Relaxed structures: CuSbTe2

In CuSbTe2, every Sb atom was replaced by P, In or Au. Each began in the structure of CuSbTe2, and the atoms and the lattice relaxed within its symmetry.

CuAuTe2 (R-3m), held on the lattice of CuSbTe2, relaxed in PBEsol:
{"group": "R-3m", "cell": {"a": 4.1, "c": 20.222}, "sites": [["Au", "3b", 0, 0, 0.5], ["Cu", "3a", 0, 0, 0], ["Te", "6c", 0, 0, 0.2545]]}
